Relaxed structures: Sr2InRh3Sn4

One point defect at a time was put into Sr2InRh3Sn4: Sn vacancy (site 2 of 3); In-on-Sn antisite (site 2 of 3). The perfect cell has 30 atoms. Its lattice was held, and the atoms relaxed.

Sr2InRh3Sn4 (P-4m2), relaxed in r2SCAN:
{"group": "P-4m2", "cell": {"a": 4.561, "c": 11.281}, "sites": [["In", "1b", 0.5, 0.5, 0], ["Rh", "1a", 0, 0, 0], ["Rh", "2g", 0, 0.5, 0.3794], ["Sn", "1c", 0.5, 0.5, 0.5], ["Sn", "1d", 0, 0, 0.5], ["Sn", "2g", 0, 0.5, 0.1472], ["Sr", "2g", 0, 0.5, 0.7428]]}

Sr2InRh3Sn4 (P-4m2), relaxed in PBEsol:
{"group": "P-4m2", "cell": {"a": 4.511, "c": 11.261}, "sites": [["In", "1b", 0.5, 0.5, 0], ["Rh", "1a", 0, 0, 0], ["Rh", "2g", 0, 0.5, 0.3781], ["Sn", "1c", 0.5, 0.5, 0.5], ["Sn", "1d", 0, 0, 0.5], ["Sn", "2g", 0, 0.5, 0.1473], ["Sr", "2g", 0, 0.5, 0.7425]]}

A neutral Sn vacancy (site 2 of 3) in Sr2InRh3Sn4 (P-4m2), 30-atom cell, relaxed in r2SCAN:
{"group": "C222", "cell": {"a": 6.45, "b": 19.35, "c": 11.281}, "sites": [["In", "2b", 0, 0.5, 0], ["In", "4g", 0, 0.1748, 0], ["Rh", "2a", 0, 0, 0], ["Rh", "4g", 0, 0.3285, 0], ["Rh", "4k", 0.25, 0.25, 0.3921], ["Rh", "8l", 0.2461, 0.4189, 0.6239], ["Sn", "2c", 0, 0.5, 0.5], ["Sn", "4h", 0, 0.1581, 0.5], ["Sn", "4h", 0, 0.3372, 0.5], ["Sn", "4k", 0.25, 0.25, 0.1593], ["Sn", "8l", 0.2497, 0.0864, 0.857], ["Sr", "4k", 0.25, 0.25, 0.7347], ["Sr", "8l", 0.2478, 0.0802, 0.2577]]}

A neutral Sn vacancy (site 2 of 3) in Sr2InRh3Sn4 (P-4m2), 30-atom cell, relaxed in PBEsol:
{"group": "C222", "cell": {"a": 6.38, "b": 19.139, "c": 11.261}, "sites": [["In", "2b", 0, 0.5, 0], ["In", "4g", 0, 0.1748, 0], ["Rh", "2a", 0, 0, 0], ["Rh", "4g", 0, 0.3286, 0], ["Rh", "4k", 0.25, 0.25, 0.3911], ["Rh", "8l", 0.2486, 0.42, 0.6252], ["Sn", "2c", 0, 0.5, 0.5], ["Sn", "4h", 0, 0.158, 0.5], ["Sn", "4h", 0, 0.3377, 0.5], ["Sn", "4k", 0.25, 0.25, 0.1597], ["Sn", "8l", 0.25, 0.0867, 0.8567], ["Sr", "4k", 0.25, 0.25, 0.7337], ["Sr", "8l", 0.2478, 0.08, 0.2578]]}

A neutral In-on-Sn antisite (site 2 of 3) in Sr2InRh3Sn4 (P-4m2), 30-atom cell, relaxed in r2SCAN:
{"group": "C222", "cell": {"a": 6.45, "b": 19.35, "c": 11.281}, "sites": [["In", "2b", 0, 0.5, 0], ["In", "2d", 0, 0, 0.5], ["In", "4g", 0, 0.1679, 0], ["Rh", "2a", 0, 0, 0], ["Rh", "4g", 0, 0.3327, 0], ["Rh", "4k", 0.25, 0.25, 0.3805], ["Rh", "8l", 0.2465, 0.4159, 0.6221], ["Sn", "2c", 0, 0.5, 0.5], ["Sn", "4h", 0, 0.1653, 0.5], ["Sn", "4h", 0, 0.3329, 0.5], ["Sn", "4k", 0.25, 0.25, 0.1485], ["Sn", "8l", 0.2489, 0.0835, 0.8537], ["Sr", "4k", 0.25, 0.25, 0.7421], ["Sr", "8l", 0.2486, 0.4167, 0.2565]]}

A neutral In-on-Sn antisite (site 2 of 3) in Sr2InRh3Sn4 (P-4m2), 30-atom cell, relaxed in PBEsol:
{"group": "C222", "cell": {"a": 6.38, "b": 19.139, "c": 11.261}, "sites": [["In", "2b", 0, 0.5, 0], ["In", "2d", 0, 0, 0.5], ["In", "4g", 0, 0.1675, 0], ["Rh", "2a", 0, 0, 0], ["Rh", "4g", 0, 0.3331, 0], ["Rh", "4k", 0.25, 0.25, 0.3788], ["Rh", "8l", 0.2464, 0.4159, 0.6232], ["Sn", "2c", 0, 0.5, 0.5], ["Sn", "4h", 0, 0.1654, 0.5], ["Sn", "4h", 0, 0.3328, 0.5], ["Sn", "4k", 0.25, 0.25, 0.1481], ["Sn", "8l", 0.249, 0.0834, 0.8534], ["Sr", "4k", 0.25, 0.25, 0.7421], ["Sr", "8l", 0.2489, 0.4167, 0.2571]]}
